Relaxed structures: Ga2AlPSb2

In Ga2AlPSb2, one P atom in 6 (next to 3 Al and 1 Ga) was replaced by As or Sn. All runs used one cell of 36 atoms, in which the atoms and the lattice relaxed.

Ga2AlPSb2 (P1), relaxed in r2SCAN:
36
Lattice="1.9191 -4.1827 -8.1426 9.1162 6.2759 -0.0008 9.1155 -6.2748 0.0003" pbc="T T T"
Al 11.247 -6.274 -8.1
Al 2.132 -4.182 -8.1
Al 11.248 -2.09 -8.1
Sb 6.143 -6.274 -7.141
Sb 15.259 -4.182 -7.141
Sb 6.143 -2.091 -7.141
Ga 7.678 -4.183 -6.795
Ga 16.794 -2.09 -6.795
Ga 7.678 0.001 -6.795
P 11.989 -6.275 -5.763
P 11.989 -2.091 -5.763
P 11.99 2.093 -5.764
Al 13.215 -4.183 -5.475
Al 4.1 -2.092 -5.475
Al 13.216 0 -5.475
Sb 8.721 -4.182 -4.389
Sb 17.837 -2.089 -4.39
Sb 8.721 0.002 -4.39
Ga 10.254 -6.274 -4.018
Ga 10.254 -2.09 -4.019
Ga 10.254 2.093 -4.019
Sb 14.308 -4.183 -3.08
Sb 5.192 -2.091 -3.08
Sb 14.308 0.001 -3.081
Ga 6.715 -4.183 -2.706
Ga 15.831 -2.091 -2.707
Ga 6.715 0 -2.707
P 11.042 -2.091 -1.702
P 1.926 0 -1.701
P 11.042 2.092 -1.702
Ga 12.297 -4.184 -1.405
Ga 3.182 -2.092 -1.404
Ga 12.298 0 -1.405
Sb 7.774 -4.182 -0.319
Sb 7.774 0.001 -0.319
Sb 7.774 4.185 -0.32

As substituting for P (next to 3 Al and 1 Ga) in Ga2AlPSb2 (P1), 1 in 6, relaxed in r2SCAN:
36
Lattice="1.9231 -4.1917 -8.1599 9.133 6.2894 -0.0014 9.1324 -6.2884 -0.0001" pbc="T T T"
Al 11.266 -6.286 -8.126
Al 11.267 -2.097 -8.1
Sb 6.169 -6.298 -7.16
Sb 15.29 -4.191 -7.156
Sb 6.171 -2.085 -7.164
Ga 7.691 -4.192 -6.806
Ga 16.838 -2.103 -6.817
Ga 7.705 0.009 -6.812
P 12.008 -6.271 -5.788
P 12.009 -2.113 -5.766
As 12.012 2.098 -5.779
Al 13.241 -4.194 -5.488
Al 4.139 -2.036 -5.485
Al 13.273 -0.057 -5.478
Sb 8.737 -4.191 -4.399
Sb 17.858 -2.087 -4.396
Sb 8.724 -0.005 -4.39
Ga 10.275 -6.288 -4.04
Ga 10.269 -2.095 -4.021
Ga 10.229 2.098 -3.976
Sb 14.334 -4.196 -3.091
Sb 5.199 -2.088 -3.08
Sb 14.336 -0.003 -3.074
Ga 6.719 -4.186 -2.724
Ga 15.851 -2.1 -2.71
Ga 6.723 -0.002 -2.699
P 11.063 -2.095 -1.705
P 1.94 0.001 -1.729
P 11.055 2.095 -1.681
Ga 12.324 -4.189 -1.411
Ga 3.185 -2.1 -1.405
Ga 12.318 0 -1.404
Sb 7.785 -4.186 -0.339
Sb 7.788 0.004 -0.313
Sb 7.79 4.186 -0.329
Al 0.2 0.001 -0.028

As substituting for P (next to 3 Al and 1 Ga) in Ga2AlPSb2 (P1), 1 in 6, relaxed in PBEsol:
36
Lattice="1.9179 -4.1789 -8.135 9.1025 6.2715 -0.0035 9.101 -6.2693 -0.0017" pbc="T T T"
Al 11.236 -6.266 -8.104
Al 11.237 -2.089 -8.075
Sb 6.148 -6.279 -7.139
Sb 15.237 -4.177 -7.137
Sb 6.15 -2.077 -7.144
Ga 7.665 -4.179 -6.786
Ga 16.782 -2.096 -6.8
Ga 7.68 0.011 -6.793
P 11.964 -6.251 -5.771
As 11.97 2.092 -5.761
P 11.965 -2.107 -5.745
Al 13.192 -4.182 -5.474
Al 4.123 -2.027 -5.469
Al 13.227 -0.059 -5.463
Sb 8.709 -4.178 -4.386
Sb 17.797 -2.078 -4.385
Sb 8.695 -0.004 -4.378
Ga 10.243 -6.268 -4.03
Ga 10.237 -2.087 -4.009
Ga 10.194 2.093 -3.963
Sb 14.286 -4.183 -3.084
Sb 5.181 -2.081 -3.069
Sb 14.288 -0.002 -3.064
Ga 6.696 -4.173 -2.719
Ga 15.797 -2.093 -2.705
Ga 6.701 -0.002 -2.691
P 11.029 -2.088 -1.706
P 1.939 0.001 -1.73
P 11.02 2.09 -1.679
Ga 12.279 -4.176 -1.41
Ga 3.169 -2.095 -1.402
Ga 12.271 0.001 -1.402
Sb 7.76 -4.172 -0.341
Sb 7.764 0.005 -0.313
Sb 7.767 4.174 -0.33
Al 0.206 0.002 -0.032

Sn substituting for P (next to 3 Al and 1 Ga) in Ga2AlPSb2 (P1), 1 in 6, relaxed in r2SCAN:
36
Lattice="1.9337 -4.2155 -8.2085 9.164 6.3033 0.0052 9.177 -6.322 -0.0026" pbc="T T T"
Al 11.306 -6.326 -8.2
Al 11.31 -2.12 -8.086
Sb 6.228 -6.369 -7.202
Sb 15.359 -4.229 -7.192
Sb 6.218 -2.079 -7.213
Ga 16.954 -2.159 -6.86
Ga 7.712 -4.221 -6.833
Ga 7.771 0.021 -6.837
P 12.04 -6.262 -5.864
P 12.042 -2.191 -5.761
Sn 12.075 2.078 -5.817
Al 13.293 -4.235 -5.523
Al 4.185 -1.907 -5.528
Al 13.374 -0.214 -5.49
Sb 8.763 -4.222 -4.421
Sb 17.908 -2.13 -4.398
Sb 8.742 -0.006 -4.382
Ga 10.325 -6.333 -4.107
Ga 10.298 -2.112 -4.023
Ga 10.272 2.102 -3.893
Sb 14.391 -4.24 -3.119
Sb 5.207 -2.082 -3.108
Sb 14.39 -0.037 -3.066
Ga 6.716 -4.197 -2.771
Ga 15.903 -2.136 -2.704
Ga 6.744 -0.008 -2.682
P 1.973 -0.006 -1.817
P 11.107 -2.113 -1.712
P 11.073 2.089 -1.613
Ga 12.382 -4.211 -1.423
Ga 3.201 -2.119 -1.405
Ga 12.36 -0.009 -1.398
Sb 7.815 -4.213 -0.396
Sb 7.811 0.005 -0.297
Sb 7.824 4.186 -0.336
Al 0.218 0.01 -0.177

Sn substituting for P (next to 3 Al and 1 Ga) in Ga2AlPSb2 (P1), 1 in 6, relaxed in PBEsol:
36
Lattice="1.9246 -4.1982 -8.1826 9.133 6.2833 0.0051 9.1418 -6.296 -0.0007" pbc="T T T"
Al 11.266 -6.299 -8.176
Al 11.275 -2.106 -8.052
Sb 6.201 -6.343 -7.179
Sb 15.3 -4.208 -7.17
Sb 6.198 -2.066 -7.192
Ga 7.681 -4.203 -6.808
Ga 16.894 -2.147 -6.835
Ga 7.747 0.026 -6.815
P 11.986 -6.233 -5.847
Sn 12.03 2.079 -5.8
P 11.989 -2.18 -5.733
Al 13.238 -4.217 -5.506
Al 4.166 -1.895 -5.514
Al 13.32 -0.211 -5.472
Sb 8.73 -4.204 -4.403
Sb 17.844 -2.116 -4.381
Sb 8.709 0.002 -4.365
Ga 10.289 -6.307 -4.094
Ga 10.258 -2.099 -4.004
Ga 10.238 2.097 -3.873
Sb 14.336 -4.223 -3.11
Sb 5.184 -2.068 -3.099
Sb 14.337 -0.032 -3.057
Ga 6.685 -4.178 -2.763
Ga 15.842 -2.127 -2.693
Ga 6.719 -0.008 -2.668
P 1.974 -0.004 -1.818
P 11.071 -2.102 -1.708
P 11.037 2.086 -1.605
Ga 12.333 -4.192 -1.418
Ga 3.184 -2.11 -1.4
Ga 12.311 -0.006 -1.395
Sb 7.784 -4.196 -0.397
Sb 7.785 0.01 -0.292
Sb 7.801 4.174 -0.339
Al 0.226 0.009 -0.181
